PdNi3 (P21/m)

The starting structure is that of Ni (Fm-3m), with 1/4 of the Ni replaced by Pd in one ordered arrangement.

How was it computed?
We optimised the atoms and lattice with plane-wave PBEsol in VASP, keeping the symmetry. For comparison we relaxed it with the machine-learned potential SevenNet-l3i5.

Computing times, on virtual CPUs of a shared server
Method | k-points | One run
PBEsol (VASP) | 8×10×7 | 4 min on 12 CPUs
SevenNet-l3i5 | n/a | under 1 s on 1 CPU
One run is the wall time to compute the 8-atom cell from scratch, at fixed geometry with those k-points, plus any analysis of its bands, orbitals and charges, which differs between methods.

The density of states is a broadened average over interpolated bands, and can be 20% or more from the value at the Fermi level itself. The spins were started parallel, and another order may lie lower.

Where are the atoms?
{"space_group": "P21/m (No. 11)", "abc_angstrom": [5.079, 3.586, 5.639], "angles": [90, 116.09, 90], "sites": [["Ni", "2e", 0.0734, 0.25, 0.3722], ["Ni", "2e", 0.1907, 0.75, 0.1323], ["Ni", "2e", 0.5648, 0.25, 0.3878], ["Pd", "2e", 0.2998, 0.25, 0.8664]]}

What does the calculation predict?
Property | PBEsol | SevenNet-l3i5
Formation energy (eV/atom) | 0.037 | 0.023
Spin moment per atom (μB) | 0.57 | n/a
Volume per atom (Å³) | 11.53 | 12.12
Bulk modulus (GPa) | n/a | 183
Density of states at E_F (states/eV per atom) | 1.64 | n/a

It has no band gap in PBEsol, and the states at the Fermi level are mainly Ni d.

What has been measured?
The measured saturation moment per atom is 0.59 μB (quoted by Singh, 2002; on samples of about this composition whose sites are disordered; it includes the orbital moment), while PBEsol gives 0.57 μB.

What is known of its stability?
At 0 K, SevenNet-l3i5 finds no imaginary vibration in a supercell of 64 atoms. In PBEsol it is unstable against its elements.